Relaxed structures: TiTaNbC3

One point defect at a time was put into TiTaNbC3: Ti-on-Nb antisite; Ta vacancy. The perfect cell has 24 atoms. Its lattice was held, and the atoms relaxed.

A neutral Ti-on-Nb antisite in TiTaNbC3 (P3m1), 24-atom cell, relaxed in PBEsol (GPAW):
{"group": "P3m1", "cell": {"a": 6.23, "c": 7.604}, "sites": [["C", "1a", 0, 0, 0.8369], ["C", "1b", "1/3", "2/3", 0.161], ["C", "1c", "2/3", "1/3", 0.501], ["C", "3d", 0.1652, 0.3304, 0.4996], ["C", "3d", 0.3306, 0.1653, 0.1633], ["C", "3d", 0.5001, 0.0001, 0.837], ["Nb", "3d", 0.5002, 0.0004, 0.3291], ["Ta", "1b", "1/3", "2/3", 0.6709], ["Ta", "3d", 0.3325, 0.1662, 0.6688], ["Ti", "1a", 0, 0, 0.3297], ["Ti", "1c", "2/3", "1/3", 0.9992], ["Ti", "3d", 0.1663, 0.3326, 0.0027]]}

A neutral Ta vacancy in TiTaNbC3 (P3m1), 24-atom cell, relaxed in PBEsol (GPAW):
{"group": "P3m1", "cell": {"a": 6.23, "c": 7.604}, "sites": [["C", "1a", 0, 0, 0.1621], ["C", "1b", "1/3", "2/3", 0.5029], ["C", "1c", "2/3", "1/3", 0.8355], ["C", "3d", 0.0001, 0.5, 0.1626], ["C", "3d", 0.1704, 0.3408, 0.84], ["C", "3d", 0.3383, 0.1691, 0.4975], ["Nb", "1c", "2/3", "1/3", 0.3199], ["Nb", "3d", 0.1643, 0.3286, 0.3362], ["Ta", "3d", 0.0015, 0.5008, 0.6714], ["Ti", "1b", "1/3", "2/3", 0.0059], ["Ti", "3d", 0.3271, 0.1635, 0.9936]]}
